Relaxed structures: GeSi2

One point defect at a time was put into GeSi2: Si vacancy (next to 2 Ge and 2 Si); Si-on-Ge antisite; Cu interstitial. The perfect cell has 30 atoms. Its lattice was held, and the atoms relaxed.

A neutral Si vacancy (next to 2 Ge and 2 Si) in GeSi2 (Imm2), 30-atom cell, spin-polarized, relaxed in PBE (GPAW):
29
Lattice="-5.9057 -5.9015 -2.7813 -5.9057 5.9015 -2.7813 7.8743 0 -5.5625" pbc="T T T"
Si -1.964 0 -9.75
Si 0.037 -3.974 -8.369
Si -3.925 0 -8.393
Si 0.003 0 -8.378
Si 0.037 3.974 -8.369
Ge 0.011 -1.973 -6.947
Ge 3.916 -1.971 -6.942
Ge -3.935 -1.934 -6.923
Ge -3.935 1.934 -6.923
Ge 0.011 1.973 -6.947
Ge 3.916 1.971 -6.942
Si -5.908 -1.956 -5.518
Si -1.936 -1.915 -5.484
Si 1.956 -1.929 -5.488
Si -1.936 1.915 -5.484
Si 1.956 1.929 -5.488
Si -5.908 1.956 -5.518
Ge -5.923 -4.109 -4.347
Ge -5.923 4.109 -4.347
Ge -1.972 -3.949 -4.157
Si -5.905 0 -4.158
Si 5.909 0 -4.197
Ge -1.972 3.949 -4.157
Si -1.917 0 -4.07
Si 1.958 0 -4.116
Si -3.999 -3.993 -2.809
Si -3.935 0 -2.802
Si 3.941 0 -2.826
Si -3.999 3.993 -2.809

A neutral Si-on-Ge antisite in GeSi2 (Imm2), 30-atom cell, relaxed in PBE (GPAW):
30
Lattice="-5.9057 -5.9015 -2.7813 -5.9057 5.9015 -2.7813 7.8743 0 -5.5625" pbc="T T T"
Si -5.907 0.005 -9.723
Si -1.965 0.002 -9.745
Si -3.929 0.001 -8.389
Si -0.005 -0.006 -8.386
Si 0.012 -3.968 -8.318
Si -0.006 3.974 -8.318
Ge 3.941 -1.963 -6.964
Ge -3.949 1.961 -6.951
Ge -0.006 1.961 -6.956
Ge -3.93 -1.964 -6.949
Ge -0.002 -1.965 -6.941
Ge 3.942 1.961 -6.949
Si -1.968 -5.867 -5.583
Si -5.945 1.934 -5.562
Si -1.968 -1.969 -5.514
Si -5.905 -1.933 -5.542
Si 1.977 -1.934 -5.54
Si -1.975 1.933 -5.54
Si 1.967 1.934 -5.542
Ge -5.893 -3.94 -4.174
Si -1.969 -3.941 -4.171
Si -5.914 0.003 -4.177
Si -1.97 -0.007 -4.172
Si 1.975 0.004 -4.168
Ge -5.914 3.938 -4.176
Ge -1.969 3.946 -4.172
Si -3.9 -3.968 -2.784
Si -3.941 0.005 -2.831
Si 0 0 -2.828
Si -3.94 3.963 -2.763

A neutral Cu interstitial in GeSi2 (Imm2), 30-atom cell, relaxed in PBE (GPAW):
31
Lattice="-5.9057 -5.9015 -2.7813 -5.9057 5.9015 -2.7813 7.8743 0 -5.5625" pbc="T T T"
Si -5.897 0 -9.733
Si -1.971 0 -9.732
Si -3.934 0 -8.395
Si -0.014 0 -8.392
Si 0.003 -3.935 -8.293
Si 0.003 3.935 -8.293
Ge -3.939 -1.953 -6.954
Ge 3.914 -1.987 -6.951
Ge -3.939 1.953 -6.954
Ge 3.914 1.987 -6.951
Ge -0.006 -1.92 -6.926
Ge -0.006 1.92 -6.926
Si -5.909 -1.926 -5.556
Si -5.909 1.926 -5.556
Si -1.983 -1.927 -5.532
Si 1.967 -1.939 -5.526
Si -1.983 1.927 -5.532
Si 1.967 1.939 -5.526
Ge -5.882 -3.918 -4.173
Ge -1.965 -3.939 -4.18
Si -5.951 0 -4.198
Si -1.975 0 -4.167
Si 2.019 0 -4.189
Ge -5.882 3.918 -4.173
Ge -1.965 3.939 -4.18
Si 0.046 0 -2.854
Si -3.92 -3.984 -2.76
Si -3.991 0 -2.846
Si 3.96 0 -2.824
Si -3.92 3.984 -2.76
Cu -1.973 0 -1.442
